Monoclinic Zr4PdPt3Ge4 from first principles

Zr4PdPt3Ge4 was modelled from ZrPtGe (Pnma) by replacing 25% of the Pt by Pd in an ordered pattern.

Method
We optimised the atoms and lattice with plane-wave r2SCAN in VASP, keeping the symmetry. We then ran optB88-vdW (VASP) on the result. For comparison we relaxed it with PBEsol (GPAW) and the machine-learned potential MACE-MPA-0.

Computing times, on virtual CPUs of a shared Intel Xeon server
Method | k-points | One run
r2SCAN (VASP) | 5×8×4 | not given
PBEsol (GPAW) | 5×8×4 | 2.6 min on 8 CPUs
optB88-vdW (VASP) | 5×8×4 | not given
v2-sregTM (VASP) | 5×8×4 | not given
MACE-MPA-0 | n/a | under 1 s on 1 CPU
One run is the wall time to compute the 12-atom cell from scratch, at fixed geometry with those k-points, plus any analysis of its bands, orbitals and charges, which differs between methods.

The density of states is a broadened average over interpolated bands, and can be 20% or more from the value at the Fermi level itself.

Structure
The crystal is monoclinic (Pm). Its primitive cell in POSCAR format:
Zr4PdPt3Ge4
1.0
6.6969 0 -0.0096
0 3.9825 0
-0.0112 0 7.7051
Ge Zr Pd Pt
4 4 1 3
Direct
0.7539 0.25 0.3767
0.2462 0.75 0.6221
0.7454 0.75 0.8799
0.2534 0.25 0.1204
0.529 0.25 0.6823
0.4714 0.75 0.3181
0.9736 0.75 0.1852
0.0267 0.25 0.8151
0.6424 0.25 0.0628
0.3566 0.75 0.937
0.856 0.75 0.5641
0.1453 0.25 0.4364

Properties
Property | Method and value
Formation energy (eV/atom) | r2SCAN gives −1.050, PBEsol gives −1.048, MACE-MPA-0 gives −0.979
Volume per atom (Å³) | r2SCAN gives 17.12, PBEsol gives 16.77, MACE-MPA-0 gives 17.36
Bulk modulus (GPa) | MACE-MPA-0 gives 169
Density of states within 0.4 eV of E_F (states/eV per atom) | r2SCAN gives 0.25, PBEsol gives 0.29, optB88-vdW gives 0.31

It has no band gap in r2SCAN, and the states at the Fermi level are mainly Zr d and Pt d.

Stability
At 0 K, MACE-MPA-0 finds no imaginary vibration in a supercell of 48 atoms. Its r2SCAN energy of mixing from ZrPtGe and ZrPdGe in the Pnma structure is −3 meV/atom.